Relaxed structures: In2Ga3Al3N8

One point defect at a time was put into In2Ga3Al3N8: Al-on-Ga antisite (site 1 of 3); In vacancy (site 1 of 2). The perfect cell has 32 atoms. Its lattice was held, and the atoms relaxed.

In2Ga3Al3N8 (Pm), relaxed in PBEsol (Quantum ESPRESSO):
{"group": "Pm", "cell": {"a": 5.598, "b": 3.233, "c": 10.597, "beta": 90.01}, "sites": [["Al", "1a", 0.8329, 0, 0.2601], ["Al", "1b", 0.3336, 0.5, 0.26], ["Al", "1b", 0.3337, 0.5, 0.7383], ["Ga", "1a", 0.4988, 0, 0.4975], ["Ga", "1a", 0.8335, 0, 0.7383], ["Ga", "1b", 0.0012, 0.5, 0.4966], ["In", "1a", 0.4993, 0, 0.9981], ["In", "1b", 0.0003, 0.5, 0.9996], ["N", "1a", 0.4931, 0, 0.793], ["N", "1a", 0.4995, 0, 0.3133], ["N", "1a", 0.8323, 0, 0.0834], ["N", "1a", 0.8334, 0, 0.5548], ["N", "1b", 0.0004, 0.5, 0.3125], ["N", "1b", 0.007, 0.5, 0.7952], ["N", "1b", 0.3334, 0.5, 0.5593], ["N", "1b", 0.3342, 0.5, 0.0837]]}

A neutral Al-on-Ga antisite (site 1 of 3) in In2Ga3Al3N8 (Pm), 32-atom cell, relaxed in PBEsol (Quantum ESPRESSO):
32
Lattice="-5.5979 -3.2327 -0.0007 5.5979 -3.2327 0.0007 0.0012 3.2327 10.5971" pbc="T T T"
N 0.934 -4.849 0.877
N -1.868 -3.236 0.884
N 3.729 -3.23 0.884
N 0.937 -1.616 0.888
Al 0.934 -4.849 2.752
Al -1.867 -3.234 2.756
Al 3.731 -3.232 2.756
Al 0.935 -1.616 2.761
N -0.001 -3.235 3.317
N -2.799 -1.616 3.321
N 2.802 -1.616 3.321
N -0.001 0.003 3.317
Ga -0.003 -3.239 5.272
Ga -2.799 -1.616 5.278
Ga 2.807 -1.616 5.274
Ga -0.003 0.006 5.272
N -1.865 -3.232 5.927
N -4.664 -1.616 5.927
N 0.933 -1.616 5.88
N -1.865 -0.001 5.927
Ga 0.933 -1.616 7.824
Al -1.865 -0.001 7.824
Al 3.732 0.001 7.824
Al 0.935 1.616 7.824
N -0.019 -3.267 8.407
N -2.798 -1.616 8.386
N 2.839 -1.616 8.406
N -0.019 0.035 8.407
In -2.798 -1.616 10.57
In 2.804 -1.616 10.579
In 0 0.004 10.582
In 5.598 -0.004 10.582

A neutral In vacancy (site 1 of 2) in In2Ga3Al3N8 (Pm), 32-atom cell, spin-polarized, relaxed in PBEsol (Quantum ESPRESSO):
31
Lattice="-5.5979 -3.2327 -0.0007 5.5979 -3.2327 0.0007 0.0012 3.2327 10.5971" pbc="T T T"
N 0.963 -4.884 0.897
N -1.901 -3.233 0.893
N 3.732 -3.233 0.901
N 0.963 -1.582 0.897
Al 0.935 -4.849 2.77
Al -1.86 -3.233 2.764
Al 3.734 -3.233 2.772
Al 0.935 -1.616 2.77
N 0.001 -3.233 3.314
N -2.792 -1.614 3.332
N 2.806 -1.618 3.333
N -0.004 0 3.333
Ga -0.006 -3.233 5.272
Ga -2.793 -1.617 5.281
Ga 2.805 -1.615 5.281
Ga -0.009 0 5.288
N -1.865 -3.233 5.925
N -4.663 -1.611 5.879
N 0.935 -1.622 5.88
N -1.876 0 5.928
Ga 0.93 -1.616 7.846
Al -1.885 0 7.836
Al 3.729 0 7.821
Ga 0.93 1.616 7.846
N -0.042 0 8.246
N -0.043 -3.233 8.422
N -2.763 -1.62 8.399
N 2.835 -1.613 8.399
In -2.781 -1.632 10.558
In 2.817 -1.601 10.558
In 5.585 0 10.574
